Relaxed structures: MnFe2PtNi12

One point defect at a time was put into MnFe2PtNi12: Fe vacancy; Mn-on-Ni antisite (next to 4 Fe and 8 Ni). The perfect cell has 32 atoms. Its lattice was held, and the atoms relaxed.

A neutral Fe vacancy in MnFe2PtNi12 (I4/mmm), 32-atom cell, spin-polarized, relaxed in r2SCAN:
{"group": "Amm2", "cell": {"a": 7.127, "b": 7.127, "c": 14.13}, "sites": [["Fe", "2a", 0, 0, 0.2476], ["Fe", "2b", 0.5, 0, 0.2534], ["Fe", "2b", 0.5, 0, 0.7464], ["Mn", "2a", 0, 0, 0.0021], ["Mn", "2b", 0.5, 0, 0.502], ["Ni", "4c", 0.2457, 0, 0.631], ["Ni", "4c", 0.2464, 0, 0.8699], ["Ni", "4c", 0.2491, 0, 0.371], ["Ni", "4c", 0.2519, 0, 0.1283], ["Ni", "4d", 0, 0.246, 0.6299], ["Ni", "4d", 0, 0.2473, 0.8703], ["Ni", "4e", 0.5, 0.2487, 0.1292], ["Ni", "4e", 0.5, 0.2497, 0.3705], ["Ni", "8f", 0.2479, 0.2492, 0.7497], ["Ni", "8f", 0.2492, 0.2491, 0.0001], ["Pt", "2a", 0, 0, 0.4997], ["Pt", "2b", 0.5, 0, 0.9974]]}

A neutral Fe vacancy in MnFe2PtNi12 (I4/mmm), 32-atom cell, spin-polarized, relaxed in PBEsol:
{"group": "Amm2", "cell": {"a": 7.057, "b": 7.057, "c": 14.077}, "sites": [["Fe", "2a", 0, 0, 0.2484], ["Fe", "2b", 0.5, 0, 0.2523], ["Fe", "2b", 0.5, 0, 0.7477], ["Mn", "2a", 0, 0, 0.0016], ["Mn", "2b", 0.5, 0, 0.5022], ["Ni", "4c", 0.2449, 0, 0.8697], ["Ni", "4c", 0.2477, 0, 0.6307], ["Ni", "4c", 0.2498, 0, 0.1283], ["Ni", "4c", 0.2506, 0, 0.3712], ["Ni", "4d", 0, 0.2459, 0.8701], ["Ni", "4d", 0, 0.2479, 0.6297], ["Ni", "4e", 0.5, 0.2486, 0.3709], ["Ni", "4e", 0.5, 0.2492, 0.629], ["Ni", "8f", 0.2483, 0.2494, 0.7499], ["Ni", "8f", 0.2491, 0.2493, 0.9998], ["Pt", "2a", 0, 0, 0.4999], ["Pt", "2b", 0.5, 0, 0.998]]}

A neutral Mn-on-Ni antisite (next to 4 Fe and 8 Ni) in MnFe2PtNi12 (I4/mmm), 32-atom cell, spin-polarized, relaxed in r2SCAN:
{"group": "C222", "cell": {"a": 7.127, "b": 14.13, "c": 7.127}, "sites": [["Fe", "8l", 0.2429, 0.0038, 0.7428], ["Mn", "2b", 0, 0.5, 0], ["Mn", "4k", 0.25, 0.25, 0.7512], ["Ni", "2a", 0, 0, 0], ["Ni", "2c", 0, 0.5, 0.5], ["Ni", "2d", 0, 0, 0.5], ["Ni", "4g", 0, 0.2525, 0], ["Ni", "4h", 0, 0.2494, 0.5], ["Ni", "8l", 0.0004, 0.122, 0.2499], ["Ni", "8l", 0.0021, 0.3795, 0.2531], ["Ni", "8l", 0.2465, 0.1204, 0.0023], ["Ni", "8l", 0.2497, 0.122, 0.4998], ["Pt", "4k", 0.25, 0.25, 0.2495]]}

A neutral Mn-on-Ni antisite (next to 4 Fe and 8 Ni) in MnFe2PtNi12 (I4/mmm), 32-atom cell, spin-polarized, relaxed in PBEsol:
{"group": "C222", "cell": {"a": 7.057, "b": 14.077, "c": 7.057}, "sites": [["Fe", "8l", 0.2458, 0.0022, 0.7457], ["Mn", "2b", 0, 0.5, 0], ["Mn", "4k", 0.25, 0.25, 0.7509], ["Ni", "2a", 0, 0, 0], ["Ni", "2c", 0, 0.5, 0.5], ["Ni", "2d", 0, 0, 0.5], ["Ni", "4g", 0, 0.2514, 0], ["Ni", "4h", 0, 0.2495, 0.5], ["Ni", "8l", 0.0001, 0.3793, 0.2511], ["Ni", "8l", 0.0016, 0.1219, 0.7504], ["Ni", "8l", 0.2485, 0.1205, 0.0002], ["Ni", "8l", 0.2499, 0.378, 0.5016], ["Pt", "4k", 0.25, 0.25, 0.2495]]}
